Relaxed structures: LiAg2Ga3O6

In LiAg2Ga3O6, every Ga atom was replaced by Al, Sc, In or La. Each began in the structure of LiAg2Ga3O6, and the atoms and the lattice relaxed within its symmetry.

LiAg2Ga3O6 (C2/m), relaxed in r2SCAN:
{"group": "C2/m", "cell": {"a": 5.169, "b": 8.953, "c": 6.276, "beta": 105.99}, "sites": [["Ag", "4g", 0, 0.3333, 0], ["Ga", "2d", 0, 0.5, 0.5], ["Ga", "4h", 0, 0.1614, 0.5], ["Li", "2a", 0, 0, 0], ["O", "4i", 0.1077, 0, 0.3233], ["O", "8j", 0.1121, 0.3331, 0.3377]]}

LiAg2Ga3O6 (C2/m), relaxed in r2SCAN+D4:
{"group": "C2/m", "cell": {"a": 5.15, "b": 8.919, "c": 6.261, "beta": 105.98}, "sites": [["Ag", "4g", 0, 0.3333, 0], ["Ga", "2d", 0, 0.5, 0.5], ["Ga", "4h", 0, 0.1614, 0.5], ["Li", "2a", 0, 0, 0], ["O", "4i", 0.1073, 0, 0.3224], ["O", "8j", 0.112, 0.3331, 0.3374]]}

LiAg2Al3O6 (C2/m), relaxed in PBEsol:
{"group": "C2/m", "cell": {"a": 4.982, "b": 8.632, "c": 6.161, "beta": 105.67}, "sites": [["Ag", "4g", 0, 0.3331, 0], ["Al", "2d", 0, 0.5, 0.5], ["Al", "4h", 0, 0.1614, 0.5], ["Li", "2a", 0, 0, 0], ["O", "4i", 0.1109, 0, 0.3305], ["O", "8j", 0.113, 0.3328, 0.341]]}

LiAg2Sc3O6 (C2/m), relaxed in PBEsol:
{"group": "C2/m", "cell": {"a": 5.534, "b": 9.594, "c": 6.277, "beta": 107.15}, "sites": [["Ag", "4g", 0, 0.3332, 0], ["Li", "2a", 0, 0, 0], ["O", "4i", 0.1063, 0, 0.3207], ["O", "8j", 0.1108, 0.3331, 0.3342], ["Sc", "2d", 0, 0.5, 0.5], ["Sc", "4h", 0, 0.1613, 0.5]]}

LiAg2In3O6 (C2/m), relaxed in PBEsol:
{"group": "C2/m", "cell": {"a": 5.703, "b": 9.886, "c": 6.414, "beta": 107.41}, "sites": [["Ag", "4g", 0, 0.3322, 0], ["In", "2d", 0, 0.5, 0.5], ["In", "4h", 0, 0.1614, 0.5], ["Li", "2a", 0, 0, 0], ["O", "4i", 0.1055, 0, 0.3127], ["O", "8j", 0.108, 0.3322, 0.3294]]}

LiAg2La3O6 (C2/m), relaxed in PBEsol:
{"group": "C2/m", "cell": {"a": 6.555, "b": 11.355, "c": 6.376, "beta": 110.09}, "sites": [["Ag", "4g", 0, 0.333, 0], ["La", "2d", 0, 0.5, 0.5], ["La", "4h", 0, 0.1621, 0.5], ["Li", "2a", 0, 0, 0], ["O", "4i", 0.1031, 0, 0.3116], ["O", "8j", 0.1106, 0.3332, 0.333]]}

LiAg2La3O6 (C2/m), relaxed in r2SCAN+D4:
{"group": "C2/m", "cell": {"a": 6.581, "b": 11.396, "c": 6.426, "beta": 109.97}, "sites": [["Ag", "4g", 0, 0.3331, 0], ["La", "2d", 0, 0.5, 0.5], ["La", "4h", 0, 0.1622, 0.5], ["Li", "2a", 0, 0, 0], ["O", "4i", 0.1015, 0, 0.3079], ["O", "8j", 0.1108, 0.3334, 0.3327]]}

LiAg2Al3O6 (C2/m), held on the lattice of LiAg2Ga3O6, relaxed in r2SCAN:
{"group": "C2/m", "cell": {"a": 5.169, "b": 8.953, "c": 6.276, "beta": 105.99}, "sites": [["Ag", "4g", 0, 0.3332, 0], ["Al", "2d", 0, 0.5, 0.5], ["Al", "4h", 0, 0.1614, 0.5], ["Li", "2a", 0, 0, 0], ["O", "4i", 0.1123, 0, 0.3365], ["O", "8j", 0.1146, 0.3332, 0.3448]]}

LiAg2Al3O6 (C2/m), held on the lattice of LiAg2Ga3O6, relaxed in PBEsol:
{"group": "C2/m", "cell": {"a": 5.176, "b": 8.969, "c": 6.258, "beta": 106.07}, "sites": [["Ag", "4g", 0, 0.3329, 0], ["Al", "2d", 0, 0.5, 0.5], ["Al", "4h", 0, 0.1611, 0.5], ["Li", "2a", 0, 0, 0], ["O", "4i", 0.1136, 0, 0.3371], ["O", "8j", 0.1136, 0.3327, 0.3431]]}
